Relaxed structures: AuAlS2

One point defect at a time was put into AuAlS2: S vacancy; Au vacancy; Ar interstitial. The perfect cell has 64 atoms. Its lattice was held, and the atoms relaxed.

A neutral S vacancy in AuAlS2 (R-3m), 64-atom cell, relaxed in r2SCAN:
{"group": "R3m", "cell": {"a": 14.164, "c": 21.426}, "sites": [["Al", "3a", 0, 0, 0.0019], ["Al", "9b", 0.0799, 0.1597, 0.6657], ["Al", "9b", 0.1672, 0.3343, 0.3355], ["Al", "9b", 0.1683, 0.0841, 0.3337], ["Al", "18c", 0.0837, 0.416, 0.6684], ["Au", "3a", 0, 0, 0.4081], ["Au", "9b", 0.0008, 0.5004, 0.5011], ["Au", "9b", 0.0822, 0.1645, 0.1688], ["Au", "9b", 0.1676, 0.0838, 0.8352], ["Au", "18c", 0.0814, 0.4131, 0.1684], ["S", "3a", 0, 0, 0.6045], ["S", "9b", 0.0007, 0.5003, 0.6087], ["S", "9b", 0.0025, 0.5012, 0.3936], ["S", "9b", 0.0827, 0.1654, 0.2764], ["S", "9b", 0.0834, 0.1668, 0.0612], ["S", "9b", 0.1666, 0.0833, 0.9425], ["S", "9b", 0.1671, 0.0835, 0.7279], ["S", "18c", 0.0832, 0.416, 0.2756], ["S", "18c", 0.0841, 0.4174, 0.0612]]}

A neutral S vacancy in AuAlS2 (R-3m), 64-atom cell, relaxed in PBEsol:
{"group": "R3m", "cell": {"a": 14.072, "c": 21.333}, "sites": [["Al", "3a", 0, 0, 0.7519], ["Al", "9b", 0.0798, 0.1596, 0.4154], ["Al", "9b", 0.1672, 0.3343, 0.0857], ["Al", "9b", 0.168, 0.084, 0.084], ["Al", "18c", 0.0836, 0.4161, 0.4184], ["Au", "3a", 0, 0, 0.158], ["Au", "9b", 0.0014, 0.5007, 0.251], ["Au", "9b", 0.0825, 0.165, 0.9189], ["Au", "9b", 0.1678, 0.0839, 0.5851], ["Au", "18c", 0.0795, 0.4099, 0.9184], ["S", "3a", 0, 0, 0.3534], ["S", "9b", 0.0007, 0.5003, 0.3584], ["S", "9b", 0.0031, 0.5016, 0.1438], ["S", "9b", 0.0828, 0.1657, 0.0262], ["S", "9b", 0.0834, 0.1668, 0.8116], ["S", "9b", 0.1666, 0.0833, 0.6922], ["S", "9b", 0.1669, 0.0834, 0.4781], ["S", "18c", 0.083, 0.4156, 0.0252], ["S", "18c", 0.0839, 0.4172, 0.8116]]}

A neutral Au vacancy in AuAlS2 (R-3m), 64-atom cell, relaxed in r2SCAN:
{"group": "R-3m", "cell": {"a": 14.164, "c": 21.426}, "sites": [["Al", "3b", 0, 0, 0.5], ["Al", "9d", 0, 0.5, 0.5], ["Al", "18g", 0, 0.2511, 0.5], ["Al", "18h", 0.0797, 0.1595, 0.1638], ["Au", "9e", 0, 0.5, 0], ["Au", "18f", 0, 0.2541, 0], ["Au", "18h", 0.0841, 0.1683, 0.6665], ["S", "6c", 0, 0, 0.1031], ["S", "18h", 0.0019, 0.5009, 0.8924], ["S", "18h", 0.0834, 0.1668, 0.5593], ["S", "18h", 0.0837, 0.1675, 0.7737], ["S", "36i", 0, 0.2501, 0.893]]}

A neutral Au vacancy in AuAlS2 (R-3m), 64-atom cell, relaxed in PBEsol:
{"group": "R-3m", "cell": {"a": 14.072, "c": 21.333}, "sites": [["Al", "3b", 0, 0, 0.5], ["Al", "9d", 0, 0.5, 0.5], ["Al", "18g", 0, 0.2511, 0.5], ["Al", "18h", 0.0797, 0.1595, 0.1636], ["Au", "9e", 0, 0.5, 0], ["Au", "18f", 0, 0.2576, 0], ["Au", "18h", 0.085, 0.1701, 0.6666], ["S", "6c", 0, 0, 0.1022], ["S", "18h", 0.0024, 0.5012, 0.8926], ["S", "18h", 0.0835, 0.1669, 0.5597], ["S", "18h", 0.0838, 0.1675, 0.7735], ["S", "36i", 0, 0.2504, 0.8934]]}

A neutral Ar interstitial in AuAlS2 (R-3m), 64-atom cell, relaxed in r2SCAN:
{"group": "R3m", "cell": {"a": 14.164, "c": 21.426}, "sites": [["Al", "3a", 0, 0, 0.2525], ["Al", "9b", 0.0001, 0.5, 0.2508], ["Al", "9b", 0.0833, 0.1666, 0.9162], ["Al", "9b", 0.1674, 0.0837, 0.5799], ["Al", "18c", 0.0009, 0.2505, 0.2488], ["Ar", "3a", 0, 0, 0.4175], ["Au", "3a", 0, 0, 0.7469], ["Au", "9b", 0.1019, 0.5509, 0.0822], ["Au", "9b", 0.1628, 0.0814, 0.0834], ["Au", "9b", 0.1676, 0.3352, 0.0817], ["Au", "18c", 0.0043, 0.25, 0.7496], ["S", "3a", 0, 0, 0.6382], ["S", "3a", 0, 0, 0.8554], ["S", "9b", 0.0877, 0.1754, 0.3088], ["S", "9b", 0.0878, 0.1757, 0.5223], ["S", "9b", 0.1648, 0.0824, 0.191], ["S", "9b", 0.1659, 0.083, 0.9758], ["S", "9b", 0.1671, 0.3342, 0.9749], ["S", "9b", 0.1671, 0.3343, 0.1885], ["S", "18c", 0.0005, 0.2495, 0.642], ["S", "18c", 0.0013, 0.2498, 0.8572]]}

A neutral Ar interstitial in AuAlS2 (R-3m), 64-atom cell, relaxed in PBEsol:
{"group": "R3m", "cell": {"a": 14.072, "c": 21.333}, "sites": [["Al", "3a", 0, 0, 0.2541], ["Al", "9b", 0.0831, 0.1663, 0.9163], ["Al", "9b", 0.1667, 0.3333, 0.5839], ["Al", "9b", 0.1672, 0.0836, 0.5793], ["Al", "18c", 0.001, 0.2505, 0.2489], ["Ar", "3a", 0, 0, 0.4174], ["Au", "3a", 0, 0, 0.7466], ["Au", "9b", 0.0986, 0.5493, 0.0822], ["Au", "9b", 0.1607, 0.0804, 0.0837], ["Au", "9b", 0.1667, 0.3335, 0.0817], ["Au", "18c", 0.0048, 0.2491, 0.7495], ["S", "3a", 0, 0, 0.6382], ["S", "3a", 0, 0, 0.8548], ["S", "9b", 0.0879, 0.1758, 0.5214], ["S", "9b", 0.0879, 0.1759, 0.3099], ["S", "9b", 0.1642, 0.0821, 0.1911], ["S", "9b", 0.1658, 0.0829, 0.9764], ["S", "9b", 0.1668, 0.3336, 0.1882], ["S", "9b", 0.1669, 0.3339, 0.9751], ["S", "18c", 0.0005, 0.2491, 0.6421], ["S", "18c", 0.0014, 0.2497, 0.8569]]}
